Relaxed structures: NbMo3

The amount of Mn in NbMo3 was varied, by putting it in place of one Mo atom (next to 8 Mo) in cells of 32, 16 and 8 atoms. In each cell the atoms and the lattice relaxed.

NbMo3 (Fm-3m), relaxed in vdW-DF3-opt2 (Quantum ESPRESSO):
{"group": "Fm-3m", "cell": {"a": 6.35}, "sites": [["Mo", "4b", 0, 0, 0.5], ["Mo", "8c", 0.25, 0.25, 0.25], ["Nb", "4a", 0, 0, 0]]}

NbMo3 (Fm-3m), relaxed in HSE06 (our DFT code):
{"group": "Fm-3m", "cell": {"a": 6.335}, "sites": [["Mo", "4b", 0, 0, 0.5], ["Mo", "8c", 0.25, 0.25, 0.25], ["Nb", "4a", 0, 0, 0]]}

Mn substituting for Mo (next to 8 Mo) in NbMo3 (Fm-3m), 4.17% Mn, relaxed in r2SCAN (our DFT code):
{"group": "Fm-3m", "cell": {"a": 12.69}, "sites": [["Mn", "4b", 0, 0, 0.5], ["Mo", "4a", 0, 0, 0], ["Mo", "24d", 0, 0.25, 0.25], ["Mo", "32f", 0.1237, 0.1237, 0.3763], ["Mo", "32f", 0.1253, 0.1253, 0.1253], ["Nb", "8c", 0.25, 0.25, 0.25], ["Nb", "24e", 0, 0, 0.2513]]}

Mn substituting for Mo (next to 8 Mo) in NbMo3 (Fm-3m), 4.17% Mn, relaxed in PBEsol (our DFT code):
{"group": "Fm-3m", "cell": {"a": 12.6}, "sites": [["Mn", "4b", 0, 0, 0.5], ["Mo", "4a", 0, 0, 0], ["Mo", "24d", 0, 0.25, 0.25], ["Mo", "32f", 0.1239, 0.1239, 0.3761], ["Mo", "32f", 0.1253, 0.1253, 0.1253], ["Nb", "8c", 0.25, 0.25, 0.25], ["Nb", "24e", 0, 0, 0.2514]]}

Mn substituting for Mo (next to 8 Mo) in NbMo3 (Fm-3m), 4.17% Mn, relaxed in vdW-DF3-opt2 (Quantum ESPRESSO):
{"group": "Fm-3m", "cell": {"a": 12.654}, "sites": [["Mn", "4b", 0, 0, 0.5], ["Mo", "4a", 0, 0, 0], ["Mo", "24d", 0, 0.25, 0.25], ["Mo", "32f", 0.1238, 0.1238, 0.3762], ["Mo", "32f", 0.1253, 0.1253, 0.1253], ["Nb", "8c", 0.25, 0.25, 0.25], ["Nb", "24e", 0, 0, 0.2514]]}

Mn substituting for Mo (next to 8 Mo) in NbMo3 (Fm-3m), 4.17% Mn, relaxed in HSE06 (our DFT code):
{"group": "Fm-3m", "cell": {"a": 12.628}, "sites": [["Mn", "4b", 0, 0, 0.5], ["Mo", "4a", 0, 0, 0], ["Mo", "24d", 0, 0.25, 0.25], ["Mo", "32f", 0.1235, 0.1235, 0.3765], ["Mo", "32f", 0.1254, 0.1254, 0.1254], ["Nb", "8c", 0.25, 0.25, 0.25], ["Nb", "24e", 0, 0, 0.2508]]}

Mn substituting for Mo (next to 8 Mo) in NbMo3 (Fm-3m), 8.33% Mn, relaxed in r2SCAN (our DFT code):
{"group": "Pm-3m", "cell": {"a": 6.326}, "sites": [["Mn", "1b", 0.5, 0.5, 0.5], ["Mo", "3d", 0, 0, 0.5], ["Mo", "8g", 0.2518, 0.2518, 0.2518], ["Nb", "1a", 0, 0, 0], ["Nb", "3c", 0, 0.5, 0.5]]}

Mn substituting for Mo (next to 8 Mo) in NbMo3 (Fm-3m), 8.33% Mn, relaxed in PBEsol (our DFT code):
{"group": "Pm-3m", "cell": {"a": 6.282}, "sites": [["Mn", "1b", 0.5, 0.5, 0.5], ["Mo", "3d", 0, 0, 0.5], ["Mo", "8g", 0.2517, 0.2517, 0.2517], ["Nb", "1a", 0, 0, 0], ["Nb", "3c", 0, 0.5, 0.5]]}

Mn substituting for Mo (next to 8 Mo) in NbMo3 (Fm-3m), 8.33% Mn, relaxed in vdW-DF3-opt2 (Quantum ESPRESSO):
{"group": "Pm-3m", "cell": {"a": 6.309}, "sites": [["Mn", "1b", 0.5, 0.5, 0.5], ["Mo", "3d", 0, 0, 0.5], ["Mo", "8g", 0.2518, 0.2518, 0.2518], ["Nb", "1a", 0, 0, 0], ["Nb", "3c", 0, 0.5, 0.5]]}

Mn substituting for Mo (next to 8 Mo) in NbMo3 (Fm-3m), 8.33% Mn, relaxed in HSE06 (our DFT code):
{"group": "Pm-3m", "cell": {"a": 6.296}, "sites": [["Mn", "1b", 0.5, 0.5, 0.5], ["Mo", "3d", 0, 0, 0.5], ["Mo", "8g", 0.2522, 0.2522, 0.2522], ["Nb", "1a", 0, 0, 0], ["Nb", "3c", 0, 0.5, 0.5]]}

Mn substituting for Mo (next to 8 Mo) in NbMo3 (Fm-3m), 16.7% Mn, relaxed in r2SCAN (our DFT code):
8
Lattice="-3.1415 0 3.1415 -3.1415 0 -3.1415 0 -6.2907 0" pbc="T T T"
Mo -1.571 -4.693 -1.571
Mo -1.571 -1.598 -1.571
Nb -3.141 -3.145 0
Mn 0 -3.145 0
Mo -3.141 0 0
Nb 0 0 0
Mo -1.571 -4.693 1.571
Mo -1.571 -1.598 1.571

Mn substituting for Mo (next to 8 Mo) in NbMo3 (Fm-3m), 16.7% Mn, relaxed in PBEsol (our DFT code):
8
Lattice="-3.1196 0 3.1196 -3.1196 0 -3.1196 0 -6.2472 0" pbc="T T T"
Mo -1.56 -4.661 -1.56
Mo -1.56 -1.586 -1.56
Nb -3.12 -3.124 0
Mn 0 -3.124 0
Mo -3.12 0 0
Nb 0 0 0
Mo -1.56 -4.661 1.56
Mo -1.56 -1.586 1.56

Mn substituting for Mo (next to 8 Mo) in NbMo3 (Fm-3m), 16.7% Mn, relaxed in vdW-DF3-opt2 (Quantum ESPRESSO):
8
Lattice="-3.1335 0 3.1335 -3.1335 0 -3.1335 0 -6.2744 0" pbc="T T T"
Mo -1.567 -4.681 -1.567
Mo -1.567 -1.593 -1.567
Nb -3.133 -3.137 0
Mn 0 -3.137 0
Mo -3.133 0 0
Nb 0 0 0
Mo -1.567 -4.681 1.567
Mo -1.567 -1.593 1.567

Mn substituting for Mo (next to 8 Mo) in NbMo3 (Fm-3m), 16.7% Mn, relaxed in HSE06 (our DFT code):
8
Lattice="-3.1277 0 3.1277 -3.1277 0 -3.1277 0 -6.2616 0" pbc="T T T"
Mo -1.564 -4.667 -1.564
Mo -1.564 -1.595 -1.564
Nb -3.128 -3.131 0
Mn 0 -3.131 0
Mo -3.128 0 0
Nb 0 0 0
Mo -1.564 -4.667 1.564
Mo -1.564 -1.595 1.564
